Relaxed structures: Co3NiGe2

Shear strain was applied to Co3NiGe2 between [100] and [010]. The strain is the decrease of the right angle between them, in hundredths of a radian. Indices refer to the conventional cell of the ordered crystal (Pm). Only the atoms relaxed in the strained cells.

Co3NiGe2 (Pm), +1.5% shear strain between [100] and [010], spin-polarized, relaxed in PBEsol (VASP):
12
Lattice="4.9717 0.0373 0.0001 0.0282 3.7648 0 -0.1268 -0.001 7.1714" pbc="T T T"
Co 2.282 0.021 0.219
Ge 3.501 1.905 1.056
Co 0.869 1.899 1.316
Co 4.124 3.786 2.27
Ge 1.47 0.015 2.533
Co 2.655 1.898 3.373
Ni 0.175 1.879 3.781
Ge 3.851 0.031 4.605
Co 1.527 3.765 4.919
Ni 3.228 1.917 5.855
Ge 0.897 1.885 6.163
Co 4.631 0.041 6.939

Co3NiGe2 (Pm), +3% shear strain between [100] and [010], spin-polarized, relaxed in PBEsol (VASP):
12
Lattice="4.9717 0.0746 0.0001 0.0565 3.7648 0 -0.1268 -0.0019 7.1714" pbc="T T T"
Co 2.285 0.043 0.218
Ge 3.517 1.928 1.057
Co 0.886 1.917 1.315
Co 4.15 3.807 2.271
Ge 1.469 0.031 2.532
Co 2.666 1.914 3.374
Ni 0.187 1.875 3.78
Ge 3.85 0.062 4.606
Co 1.552 3.764 4.918
Ni 3.245 1.951 5.855
Ge 0.912 1.888 6.162
Co 4.633 0.082 6.94

Co3NiGe2 (Pm), +4.5% shear strain between [100] and [010], spin-polarized, relaxed in PBEsol (VASP):
12
Lattice="4.9717 0.1119 0.0001 0.0847 3.7648 0 -0.1268 -0.0029 7.1714" pbc="T T T"
Co 2.29 0.065 0.217
Ge 3.533 1.95 1.059
Co 0.905 1.935 1.314
Co 4.174 3.827 2.271
Ge 1.468 0.046 2.53
Co 2.676 1.929 3.376
Ni 0.196 1.87 3.779
Ge 3.847 0.094 4.608
Co 1.575 3.763 4.916
Ni 3.264 1.986 5.856
Ge 0.929 1.89 6.161
Co 4.637 0.123 6.941
